Crystal record: MnRhNiIn (Pmmm)

This crystal was derived from MnRhNiGa (Pmmm; itself made from Ni2MnGa by substitution) by replacing Ga by In.

Structure relaxed by PBEsol in the program VASP. Also run on that structure: the hybrid HSE06 (our DFT code).

Computing times, on virtual CPUs of a shared AMD EPYC server
Method | k-points | One run
PBEsol (VASP) | 12×10×10 | not given
MS-B86bl (VASP) | 12×10×10 | not given
r2SCAN (our DFT code) | 12×10×10 | 1.8 min on 1 CPU
HSE06 (our DFT code) | 10×8×8 | 1.9 min on 8 CPUs
PBEsol+DMFT (w2dynamics) | 14×12×12 | not given
One run is the wall time to compute the 4-atom cell from scratch, at fixed geometry with those k-points, plus any analysis of its bands, orbitals and charges, which differs between methods. DMFT's k-points and times are for primitive cells, which can have fewer atoms, and one run covers its bands and all the iterations of its loop.

The formation energy's elemental references include antiferromagnetic fcc Mn. The anisotropy is the energy with the spins across an axis, as a mean over such directions, less that with them along it. Here that axis is the orthorhombic axis of 4.04 Å. It is the spin-orbit part alone, with no dipolar or shape energy, for a perfectly ordered crystal at 0 K, from the magnetic force theorem on a finer k-mesh than the one listed (in the first method, 19×16×16). In tests on 17 metals, PBEsol gave the measured sign for 16, but came within a factor of two for only 10. HSE06 tends to make a metal's bands too wide and its moments too large, so a GGA is often nearer to measurement. Bulk MnRhNiIn was computed with parallel spins. At its relaxed geometry under PBEsol, one antiparallel start ends within 15 meV per magnetic atom, so the true order is left open.

Property | PBEsol | HSE06
Formation energy (eV/atom) | −0.148 | n/a
Spin moment per atom (μB) | 1.14 | 1.23
Volume per atom (Å³) | 14.23 | n/a
Magnetocrystalline anisotropy (positive for an easy axis), in meV/atom | −0.087 | n/a

It has no band gap in PBEsol, and the states at the Fermi level are mainly Rh d, Mn d and Ni d. It has none in HSE06 either. r2SCAN in our DFT code disagrees on the formation energy, giving −0.347 eV/atom. Dynamical mean-field theory (PBEsol+DMFT in w2dynamics; U = 6 eV and J = 0.76 eV on Mn d; U = 8.5 eV and J = 0.93 eV on Ni d; U = 4.5 eV and J = 0.67 eV on Rh d) describes the paramagnet at 600 K. Such results depend on U and J. The paramagnet is a bad metal, in which d electrons of Mn scatter too strongly to form quasiparticles, so it has no mass enhancement. It has unscreened d moments of up to 3.8 μB.

At 0 K, PBEsol finds no imaginary vibration at the zone centre, though the machine-learned potential SevenNet-0 finds it unstable, with imaginary vibration in a supercell of 64 atoms (down to 44i cm⁻¹).

{"space_group": "Pmmm (No. 47)", "abc_angstrom": [3.444, 4.042, 4.088], "angles": [90, 90, 90], "sites": [["Mn", "1a", 0, 0, 0], ["Ni", "1d", 0.5, 0, 0.5], ["In", "1g", 0, 0.5, 0.5], ["Rh", "1f", 0.5, 0.5, 0]]}